Relaxed structures: Pd3Au2In2

One point defect at a time was put into Pd3Au2In2: Pd vacancy (14-fold site); In vacancy. The perfect cell has 28 atoms. Its lattice was held, and the atoms relaxed.

A neutral Pd vacancy (14-fold site) in Pd3Au2In2 (R-3m), 28-atom cell, relaxed in r2SCAN:
{"group": "R-3m", "cell": {"a": 9.119, "c": 20.38}, "sites": [["Au", "6c", 0, 0, 0.1304], ["Au", "18h", 0.0034, 0.5017, 0.8634], ["In", "6c", 0, 0, 0.4088], ["In", "18h", 0.0004, 0.5002, 0.5911], ["Pd", "6c", 0, 0, 0.274], ["Pd", "9e", 0, 0.5, 0], ["Pd", "18h", 0.0008, 0.5004, 0.7256]]}

A neutral Pd vacancy (14-fold site) in Pd3Au2In2 (R-3m), 28-atom cell, relaxed in PBEsol:
{"group": "R-3m", "cell": {"a": 9.055, "c": 20.117}, "sites": [["Au", "6c", 0, 0, 0.1319], ["Au", "18h", 0.0026, 0.5013, 0.8627], ["In", "6c", 0, 0, 0.4116], ["In", "18h", 0, 0.5, 0.5883], ["Pd", "6c", 0, 0, 0.2762], ["Pd", "9e", 0, 0.5, 0], ["Pd", "18h", 0.0014, 0.5007, 0.7236]]}

A neutral In vacancy in Pd3Au2In2 (R-3m), 28-atom cell, relaxed in r2SCAN:
{"group": "R3m", "cell": {"a": 9.119, "c": 20.38}, "sites": [["Au", "3a", 0, 0, 0.1329], ["Au", "3a", 0, 0, 0.8606], ["Au", "9b", 0.0067, 0.5033, 0.1394], ["Au", "9b", 0.1678, 0.3355, 0.2033], ["In", "3a", 0, 0, 0.4057], ["In", "9b", 0.0089, 0.5045, 0.599], ["In", "9b", 0.0377, 0.5188, 0.4069], ["Pd", "3a", 0, 0, 0.2673], ["Pd", "3a", 0, 0, 0.6666], ["Pd", "3a", 0, 0, 0.9979], ["Pd", "9b", 0.0151, 0.5075, 0.735], ["Pd", "9b", 0.0185, 0.5093, 0.0037], ["Pd", "9b", 0.0186, 0.5093, 0.2731]]}

A neutral In vacancy in Pd3Au2In2 (R-3m), 28-atom cell, relaxed in PBEsol:
{"group": "R3m", "cell": {"a": 9.055, "c": 20.117}, "sites": [["Au", "3a", 0, 0, 0.1307], ["Au", "3a", 0, 0, 0.853], ["Au", "9b", 0.0022, 0.5011, 0.8682], ["Au", "9b", 0.0121, 0.5061, 0.1403], ["In", "3a", 0, 0, 0.4064], ["In", "9b", 0.0131, 0.5066, 0.5947], ["In", "9b", 0.0248, 0.5124, 0.4117], ["Pd", "3a", 0, 0, 0.2681], ["Pd", "3a", 0, 0, 0.6857], ["Pd", "3a", 0, 0, 0.9932], ["Pd", "9b", 0.012, 0.506, 0.7312], ["Pd", "9b", 0.0162, 0.5081, 0.0031], ["Pd", "9b", 0.0307, 0.5153, 0.2756]]}
